Relaxed structures: Hf2TiGa2

Films of Hf2TiGa2 with (100) faces were cut to different thicknesses. Each has the bulk's composition, and bare surfaces. Indices refer to the conventional cell of the ordered crystal (P4/mbm). The in-plane lattice was held at the bulk's, and all atoms relaxed.

Hf2TiGa2 (P4/mbm), spin-polarized, relaxed in PBEsol:
{"group": "P4/mbm", "cell": {"a": 6.947, "c": 3.711}, "sites": [["Ga", "4h", 0.1272, 0.3728, 0.5], ["Hf", "4g", 0.1753, 0.6753, 0], ["Ti", "2b", 0, 0, 0.5]]}

The (100) surface of Hf2TiGa2 (P4/mbm), 3.5 Å film, spin-polarized, relaxed in r2SCAN:
5
Lattice="6.9827 0 0 0 3.7693 0 0 0 15.4356" pbc="T T F"
Ga 2.668 1.885 6.583
Hf 4.784 0 6.952
Ti 0 1.885 7.718
Hf 2.199 0 8.483
Ga 4.315 1.885 8.852

The (100) surface of Hf2TiGa2 (P4/mbm), 3.5 Å film, spin-polarized, relaxed in PBEsol:
5
Lattice="6.9472 0 0 0 3.7105 0 0 0 15.4356" pbc="T T F"
Ga 2.641 1.855 6.397
Hf 4.791 0 7.186
Ti 0 1.855 7.718
Hf 2.156 0 8.249
Ga 4.307 1.855 9.039

The (100) surface of Hf2TiGa2 (P4/mbm), 6.9 Å film, spin-polarized, relaxed in r2SCAN:
10
Lattice="6.9827 0 0 0 3.7693 0 0 0 18.9087" pbc="T T F"
Hf 4.776 0 6.714
Ga 2.656 1.885 6.708
Ti 6.918 1.885 7.675
Ga 4.349 1.885 8.673
Hf 2.248 0 8.889
Hf 5.74 0 10.02
Ga 0.858 1.885 10.236
Ti 3.427 1.885 11.233
Hf 1.285 0 12.194
Ga 6.147 1.885 12.2

The (100) surface of Hf2TiGa2 (P4/mbm), 6.9 Å film, spin-polarized, relaxed in PBEsol:
10
Lattice="6.9472 0 0 0 3.7105 0 0 0 18.9087" pbc="T T F"
Hf 4.784 0 6.699
Ga 2.634 1.855 6.7
Ti 6.871 1.855 7.74
Ga 4.32 1.855 8.656
Hf 2.234 0 8.894
Hf 5.707 0 10.015
Ga 0.846 1.855 10.253
Ti 3.397 1.855 11.169
Hf 1.31 0 12.21
Ga 6.108 1.855 12.208

The (100) surface of Hf2TiGa2 (P4/mbm), 10.4 Å film, spin-polarized, relaxed in r2SCAN:
15
Lattice="6.9827 0 0 0 3.7693 0 0 0 22.3817" pbc="T T F"
Hf 4.764 0 6.686
Ga 2.64 1.885 6.693
Ti 6.932 1.885 7.662
Ga 4.343 1.885 8.64
Hf 2.227 0 8.879
Hf 5.734 0 9.985
Ga 0.872 1.885 10.291
Ti 3.491 1.885 11.191
Ga 6.111 1.885 12.091
Hf 1.249 0 12.396
Hf 4.756 0 13.503
Ga 2.64 1.885 13.741
Ti 0.051 1.885 14.719
Hf 2.219 0 15.696
Ga 4.343 1.885 15.689

The (100) surface of Hf2TiGa2 (P4/mbm), 10.4 Å film, spin-polarized, relaxed in PBEsol:
15
Lattice="6.9472 0 0 0 3.7105 0 0 0 22.3817" pbc="T T F"
Hf 4.809 0 6.685
Ga 2.671 1.855 6.692
Ti 6.915 1.855 7.746
Ga 4.329 1.855 8.659
Hf 2.24 0 8.871
Hf 5.759 0 9.953
Ga 0.915 1.855 10.322
Ti 3.474 1.855 11.191
Ga 6.032 1.855 12.059
Hf 1.188 0 12.429
Hf 4.707 0 13.511
Ga 2.618 1.855 13.723
Ti 0.032 1.855 14.636
Hf 2.138 0 15.697
Ga 4.276 1.855 15.689
